Computed properties of Co2Pt2PdMn2Ni (C2/m)

Co2Pt2PdMn2Ni was built from Fe2Pt2PdNi3 (C2/m; itself made from Ni3Fe by substitution) by replacing 66.7% of the Ni by Mn in an ordered pattern, then replacing Fe by Co.

Method
r2SCAN: meta-GGA DFT, gave the structure
PBEsol: plane-wave DFT, relaxed for itself
PET-OMat-S: machine-learned potential, relaxed for itself

Computing times, on virtual CPUs of a shared AMD EPYC server
Method | k-points | One run
r2SCAN | 8×8×9 | 2.9 min on 2 CPUs
PBEsol | 8×8×9 | 92 s on 2 CPUs
r2SCAN+rVV10 | 8×8×9 | 1.9 min on 2 CPUs
PET-OMat-S | n/a | under 1 s on 1 CPU
PBEsol+DMFT (w2dynamics) | 8×8×8 | not given
One run is the wall time to compute the 8-atom cell from scratch, at fixed geometry with those k-points, plus any analysis of its bands, orbitals and charges, which differs between methods. DMFT's k-points and times are for primitive cells, which can have fewer atoms, and one run covers its bands and all the iterations of its loop.

r2SCAN tends to overstate a metal's moments. The formation energy's elemental references include antiferromagnetic fcc Mn. Bulk Co2Pt2PdMn2Ni was computed with parallel spins. At its relaxed geometry under PBEsol, the lower of two antiparallel starts ends within 15 meV per magnetic atom, so the true order is left open. That test may not hold for r2SCAN, which finds much larger moments.

Structure
The crystal is monoclinic (C2/m). Its primitive cell in extended XYZ format, in Å:
8
Lattice="0.0059 3.6312 3.8671 0.0059 -3.6312 3.8671 3.8591 0 -3.8612" pbc="T T T"
Co 1.933 -1.816 0.003
Co 1.933 1.816 0.003
Ni 1.935 0 1.937
Mn 0.003 -1.816 1.934
Mn 0.003 1.816 1.934
Pd 0 0 0
Pt 1.93 0 -1.931
Pt 0.006 0 3.867

Properties
Formation energy (eV/atom): r2SCAN gives −0.301, PBEsol gives −0.088, PET-OMat-S gives −0.149
Spin moment per atom (μB): r2SCAN gives 1.70, PBEsol gives 1.39
Volume per atom (Å³): r2SCAN gives 13.57, PBEsol gives 12.73, PET-OMat-S gives 13.19
Bulk modulus (GPa): r2SCAN gives 178, PBEsol gives 196, PET-OMat-S gives 128

It has no band gap in r2SCAN. The hybrid HISS in a DFT program has no result, as it relaxes the parent to another structure. Dynamical mean-field theory (PBEsol+DMFT in w2dynamics; U = 7.3 eV and J = 0.88 eV on Co d; U = 6 eV and J = 0.76 eV on Mn d; U = 8.5 eV and J = 0.93 eV on Ni d; U = 5.1 eV and J = 0.7 eV on Pd d) describes the paramagnet at 600 K. Such results depend on U and J. The paramagnet is a metal whose carriers scatter off the localised d electrons of Mn, so no mass enhancement is given. It has unscreened d moments of up to 3.8 μB.

Stability
At 0 K, PET-OMat-S finds no imaginary vibration in a supercell of 64 atoms.